Relaxed structures: LuAlO3

In LuAlO3, a fraction x of the Lu atoms was replaced by In. Every composition used one cell of 20 atoms with 4 of these sites, and the atoms and the lattice relaxed.

Lu3InAl4O12 (R3), relaxed in PBEsol (VASP):
{"group": "R3", "cell": {"a": 5.203, "c": 25.805}, "sites": [["Al", "3a", 0, 0, 0.0735], ["Al", "3a", 0, 0, 0.3255], ["Al", "3a", 0, 0, 0.5749], ["Al", "3a", 0, 0, 0.8242], ["In", "3a", 0, 0, 0.9374], ["Lu", "3a", 0, 0, 0.1886], ["Lu", "3a", 0, 0, 0.4412], ["Lu", "3a", 0, 0, 0.6927], ["O", "9b", 0.0705, 0.7271, 0.2874], ["O", "9b", 0.0819, 0.3377, 0.5358], ["O", "9b", 0.0857, 0.3468, 0.0378], ["O", "9b", 0.0872, 0.746, 0.7863]]}

LuInAl2O6 (R3), relaxed in r2SCAN (VASP):
{"group": "R3", "cell": {"a": 5.184, "c": 13.073}, "sites": [["Al", "3a", 0, 0, 0.1481], ["Al", "3a", 0, 0, 0.6501], ["In", "3a", 0, 0, 0.8734], ["Lu", "3a", 0, 0, 0.3792], ["O", "9b", 0.0089, 0.4051, 0.9082], ["O", "9b", 0.0091, 0.5922, 0.4082]]}

LuIn3Al4O12 (R3), relaxed in PBEsol (VASP):
{"group": "R3", "cell": {"a": 5.169, "c": 26.423}, "sites": [["Al", "3a", 0, 0, 0.1756], ["Al", "3a", 0, 0, 0.4264], ["Al", "3a", 0, 0, 0.6747], ["Al", "3a", 0, 0, 0.9249], ["In", "3a", 0, 0, 0.065], ["In", "3a", 0, 0, 0.3147], ["In", "3a", 0, 0, 0.5633], ["Lu", "3a", 0, 0, 0.8108], ["O", "9b", 0.0065, 0.6055, 0.046], ["O", "9b", 0.0096, 0.4158, 0.7958], ["O", "9b", 0.0109, 0.4001, 0.2951], ["O", "9b", 0.0147, 0.6104, 0.5446]]}
